Cu2GeO3 (Cm)

This crystal was built from Cu2GeS3 (Imm2) by rearranging the Cu and Ge atoms into a pattern of space group Cm, then replacing S by O.

How was it computed?
Structure relaxed by PBEsol in a DFT program. Relaxed separately: the hybrid HSE06.

Computing times, on virtual CPUs of a shared AMD EPYC server
Method | k-points | One run
PBEsol | 8×8×7 | 2.6 min on 1 CPU
HSE12 | 8×8×7 | 2 min on 12 CPUs
HSE06 | 8×8×7 | 2.3 min on 12 CPUs
One run is the wall time to compute the 12-atom cell from scratch, at fixed geometry with those k-points, plus any analysis of its bands, orbitals and charges, which differs between methods.

The density of states is a broadened average over interpolated bands, and can be 20% or more from the value at the Fermi level itself.

Where are the atoms?
The crystal is monoclinic (Cm). Its primitive cell in POSCAR format:
Cu2GeO3
1.0
1.6452 4.9547 2.173
-1.5558 4.9835 -2.173
-3.1129 0.028 4.2878
O Cu Ge
6 4 2
Direct
0.3734 0.5928 0.8797
0.7845 0.1074 0.3784
0.7405 0.9599 0.8797
0.226 0.5488 0.3784
0.03 0.3033 0.7896
0.6251 0.7082 0.4039
0.1946 0.1387 0.4118
0.6115 0.7219 0.0051
0.2675 0.315 0.0098
0.0184 0.0658 0.0098
0.8406 0.8223 0.5384
0.511 0.4928 0.5384

What does the calculation predict?
Property | PBEsol | HSE06
Formation energy (eV/atom) | −0.806 | −0.828
Volume per atom (Å³) | 11.29 | 11.61
Density of states within 0.4 eV of E_F (states/eV per atom) | 0.38 | n/a

It has no band gap in PBEsol, and the states at the Fermi level are mainly Cu d and O p. r2SCAN in a DFT program has no result, as its relaxation didn't settle in 14 steps. The machine-learned potential MACE-MPA-0 has no result, as it relaxes the crystal to another structure.